LuScSe2 (P4/mmm)

LuScSe2 was derived from YScSe2 (P4/mmm) by replacing Y by Lu.

Method
r2SCAN: meta-GGA DFT (our DFT code), gave the structure
HSE06: hybrid DFT (our DFT code), relaxed for itself

Computing times, on virtual CPUs of a shared AMD EPYC server
Method | k-points | One run
r2SCAN (our DFT code) | 10×10×7 | 47 s on 1 CPU
r2SCAN (VASP) | 10×10×7 | not given
r2SCAN+rVV10 (our DFT code) | 10×10×7 | 30 s on 1 CPU
MS-B86bl (VASP) | 10×10×7 | not given
HSE06 (our DFT code) | 8×8×6 | 57 s on 4 CPUs
HISS+SOC (our DFT code) | 8×8×6 | 3.5 min on 16 CPUs
One run is the wall time to compute the 4-atom cell from scratch, at fixed geometry with those k-points, plus any analysis of its bands, orbitals and charges, which differs between methods.

The plasma energy is the unscreened one, from the bands' slopes on the Fermi surface, which was sampled on a fine grid of its own, and not on the k-mesh. It is not the plasmon's energy, which is shifted by transitions between bands. Among metals that have been measured, Drude fits to optical data mostly come within 10% of such values for simple and noble metals. They are up to about 40% lower for transition metals and their compounds, and lower still for strongly correlated ones. The mean over directions is a root mean square. The product ρλ of resistivity and mean free path follows from the Fermi surface alone, which was sampled on a fine grid of its own, and not on the k-mesh. It assumes one mean free path λ for all electrons, and gives neither ρ nor λ by itself. The smaller it is, the less resistivity a thin film's or wire's surfaces add. As a guide to real films it is rough: among metals that have been measured, fits to resistivity against thickness match it for some, and are larger for most, at times tenfold. The mean over directions is a harmonic one. HSE06 tends to make a metal's bands too wide and its moments too large, so a GGA is often nearer to measurement.

Properties
Method | Formation energy (eV/atom) | Volume per atom (Å³) | Drude plasma energy (mean over directions), in eV | Resistivity times mean free path, ρλ (mean over directions), in 10⁻¹⁶ Ω m²
r2SCAN | −1.797 | 21.30 | 6.27 | 9.8
HSE06 | −1.722 | 21.27 | n/a | n/a

It has no band gap in r2SCAN, and the states at the Fermi level are mainly Sc d and Lu d. It has none in HSE06 or HISS+SOC either.

Stability
At 0 K, HSE06 finds no imaginary vibration at the zone centre, though the machine-learned potential PET-OMat-S finds it unstable, with imaginary vibration at the zone centre (down to 31i cm⁻¹).

Structure
data_LuScSe2
_symmetry_space_group_name_H-M 'P4/mmm'
_symmetry_Int_Tables_number 123
_cell_length_a 3.921
_cell_length_b 3.921
_cell_length_c 5.543
_cell_angle_alpha 90
_cell_angle_beta 90
_cell_angle_gamma 90
loop_
_atom_site_label
_atom_site_fract_x
_atom_site_fract_y
_atom_site_fract_z
Sc1 0.5 0.5 0.5
Se1 0 0 0.5
Se2 0.5 0.5 0
Lu1 0 0 0